Relaxed structures: CdMgS2

Biaxial strain was applied to CdMgS2 in the (0001) plane. Positive strain is tensile. Indices refer to the conventional cell of the ordered crystal (R3m). On the cubic axes of the simpler crystal in which Cd and Mg aren't told apart, (0001) is of the type {111}. The atoms and the rest of the lattice relaxed, so that the only stress is the imposed one.

CdMgS2 (R3m), +0.5% biaxial strain in the (0001) plane, relaxed in PBE (Quantum ESPRESSO):
{"group": "R3m", "cell": {"a": 4.136, "c": 20.027}, "sites": [["Cd", "3a", 0, 0, 0.9994], ["Mg", "3a", 0, 0, 0.5013], ["S", "3a", 0, 0, 0.3782], ["S", "3a", 0, 0, 0.8711]]}

CdMgS2 (R3m), +1% biaxial strain in the (0001) plane, relaxed in PBE (Quantum ESPRESSO):
{"group": "R3m", "cell": {"a": 4.156, "c": 19.948}, "sites": [["Cd", "3a", 0, 0, 0.9997], ["Mg", "3a", 0, 0, 0.5015], ["S", "3a", 0, 0, 0.3779], ["S", "3a", 0, 0, 0.8708]]}

CdMgS2 (R3m), +1.5% biaxial strain in the (0001) plane, relaxed in PBE (Quantum ESPRESSO):
{"group": "R3m", "cell": {"a": 4.177, "c": 19.869}, "sites": [["Cd", "3a", 0, 0, 0.0001], ["Mg", "3a", 0, 0, 0.5017], ["S", "3a", 0, 0, 0.3776], ["S", "3a", 0, 0, 0.8706]]}

CdMgS2 (R3m), +1.5% biaxial strain in the (0001) plane, other dimensions held, relaxed in PBE (Quantum ESPRESSO):
{"group": "R3m", "cell": {"a": 4.177, "c": 20.107}, "sites": [["Cd", "3a", 0, 0, 0.9997], ["Mg", "3a", 0, 0, 0.5013], ["S", "3a", 0, 0, 0.3779], ["S", "3a", 0, 0, 0.8711]]}
